Relaxed structures: Hf2Ni9Sn

One point defect at a time was put into Hf2Ni9Sn: Ni vacancy (site 1 of 4); Ni vacancy (site 3 of 4). The perfect cell has 48 atoms. Its lattice was held, and the atoms relaxed.

Hf2Ni9Sn (P4/mmm), relaxed in r2SCAN:
{"group": "P4/mmm", "cell": {"a": 3.695, "c": 11.045}, "sites": [["Hf", "2g", 0, 0, 0.3331], ["Ni", "1c", 0.5, 0.5, 0], ["Ni", "2e", 0, 0.5, 0.5], ["Ni", "2h", 0.5, 0.5, 0.3322], ["Ni", "4i", 0, 0.5, 0.1671], ["Sn", "1a", 0, 0, 0]]}

Hf2Ni9Sn (P4/mmm), relaxed in r2SCAN+rVV10:
{"group": "P4/mmm", "cell": {"a": 3.681, "c": 11.003}, "sites": [["Hf", "2g", 0, 0, 0.3331], ["Ni", "1c", 0.5, 0.5, 0], ["Ni", "2e", 0, 0.5, 0.5], ["Ni", "2h", 0.5, 0.5, 0.3323], ["Ni", "4i", 0, 0.5, 0.1671], ["Sn", "1a", 0, 0, 0]]}

A neutral Ni vacancy (site 1 of 4) in Hf2Ni9Sn (P4/mmm), 48-atom cell, relaxed in r2SCAN:
{"group": "I4/mmm", "cell": {"a": 7.39, "c": 22.089}, "sites": [["Hf", "16m", 0.2496, 0.2496, 0.1664], ["Ni", "2a", 0, 0, 0], ["Ni", "4c", 0, 0.5, 0], ["Ni", "4e", 0, 0, 0.1657], ["Ni", "4e", 0, 0, 0.3356], ["Ni", "8g", 0, 0.5, 0.167], ["Ni", "16n", 0, 0.2492, 0.2501], ["Ni", "16n", 0, 0.2492, 0.0827], ["Ni", "16n", 0, 0.255, 0.4158], ["Sn", "8h", 0.243, 0.243, 0.5]]}

A neutral Ni vacancy (site 1 of 4) in Hf2Ni9Sn (P4/mmm), 48-atom cell, relaxed in PBEsol:
{"group": "I4/mmm", "cell": {"a": 7.362, "c": 22.022}, "sites": [["Hf", "16m", 0.2495, 0.2495, 0.1665], ["Ni", "2a", 0, 0, 0], ["Ni", "4c", 0, 0.5, 0], ["Ni", "4e", 0, 0, 0.1658], ["Ni", "4e", 0, 0, 0.3353], ["Ni", "8g", 0, 0.5, 0.1671], ["Ni", "16n", 0, 0.2492, 0.2501], ["Ni", "16n", 0, 0.2493, 0.0829], ["Ni", "16n", 0, 0.2543, 0.4156], ["Sn", "8h", 0.2427, 0.2427, 0.5]]}

A neutral Ni vacancy (site 1 of 4) in Hf2Ni9Sn (P4/mmm), 48-atom cell, relaxed in r2SCAN+rVV10:
{"group": "I4/mmm", "cell": {"a": 7.362, "c": 22.007}, "sites": [["Hf", "16m", 0.2496, 0.2496, 0.3336], ["Ni", "2b", 0, 0, 0.5], ["Ni", "4c", 0, 0.5, 0], ["Ni", "4e", 0, 0, 0.1645], ["Ni", "4e", 0, 0, 0.3343], ["Ni", "8g", 0, 0.5, 0.167], ["Ni", "16n", 0, 0.2492, 0.2499], ["Ni", "16n", 0, 0.2492, 0.4173], ["Ni", "16n", 0, 0.2546, 0.0842], ["Sn", "8h", 0.2428, 0.2428, 0]]}

A neutral Ni vacancy (site 3 of 4) in Hf2Ni9Sn (P4/mmm), 48-atom cell, relaxed in r2SCAN:
{"group": "I4mm", "cell": {"a": 7.39, "c": 22.089}, "sites": [["Hf", "8c", 0.2426, 0.2426, 0.4164], ["Hf", "8c", 0.2487, 0.2487, 0.0834], ["Ni", "2a", 0, 0, 0.0835], ["Ni", "2a", 0, 0, 0.2508], ["Ni", "2a", 0, 0, 0.5826], ["Ni", "2a", 0, 0, 0.7508], ["Ni", "2a", 0, 0, 0.916], ["Ni", "4b", 0, 0.5, 0.0848], ["Ni", "4b", 0, 0.5, 0.2494], ["Ni", "4b", 0, 0.5, 0.416], ["Ni", "8d", 0, 0.2491, 0.1668], ["Ni", "8d", 0, 0.2492, 0.6662], ["Ni", "8d", 0, 0.2495, 0.9988], ["Ni", "8d", 0, 0.2499, 0.8349], ["Ni", "8d", 0, 0.2509, 0.3321], ["Ni", "8d", 0, 0.2536, 0.5012], ["Sn", "8c", 0.2484, 0.2484, 0.75]]}

A neutral Ni vacancy (site 3 of 4) in Hf2Ni9Sn (P4/mmm), 48-atom cell, relaxed in PBEsol:
{"group": "I4mm", "cell": {"a": 7.362, "c": 22.022}, "sites": [["Hf", "8c", 0.2423, 0.2423, 0.4165], ["Hf", "8c", 0.2487, 0.2487, 0.0834], ["Ni", "2a", 0, 0, 0.0833], ["Ni", "2a", 0, 0, 0.2508], ["Ni", "2a", 0, 0, 0.5826], ["Ni", "2a", 0, 0, 0.7508], ["Ni", "2a", 0, 0, 0.9162], ["Ni", "4b", 0, 0.5, 0.0845], ["Ni", "4b", 0, 0.5, 0.2495], ["Ni", "4b", 0, 0.5, 0.4162], ["Ni", "8d", 0, 0.2492, 0.1666], ["Ni", "8d", 0, 0.2493, 0.666], ["Ni", "8d", 0, 0.2495, 0.9988], ["Ni", "8d", 0, 0.2498, 0.8352], ["Ni", "8d", 0, 0.2509, 0.3323], ["Ni", "8d", 0, 0.2531, 0.5013], ["Sn", "8c", 0.2484, 0.2484, 0.75]]}

A neutral Ni vacancy (site 3 of 4) in Hf2Ni9Sn (P4/mmm), 48-atom cell, relaxed in r2SCAN+rVV10:
{"group": "I4mm", "cell": {"a": 7.362, "c": 22.007}, "sites": [["Hf", "8c", 0.2424, 0.2424, 0.4164], ["Hf", "8c", 0.2487, 0.2487, 0.0834], ["Ni", "2a", 0, 0, 0.0835], ["Ni", "2a", 0, 0, 0.2508], ["Ni", "2a", 0, 0, 0.5826], ["Ni", "2a", 0, 0, 0.7508], ["Ni", "2a", 0, 0, 0.9161], ["Ni", "4b", 0, 0.5, 0.0847], ["Ni", "4b", 0, 0.5, 0.2495], ["Ni", "4b", 0, 0.5, 0.416], ["Ni", "8d", 0, 0.2492, 0.1668], ["Ni", "8d", 0, 0.2492, 0.6662], ["Ni", "8d", 0, 0.2495, 0.9988], ["Ni", "8d", 0, 0.2499, 0.8349], ["Ni", "8d", 0, 0.2507, 0.3322], ["Ni", "8d", 0, 0.2532, 0.5012], ["Sn", "8c", 0.2484, 0.2484, 0.75]]}
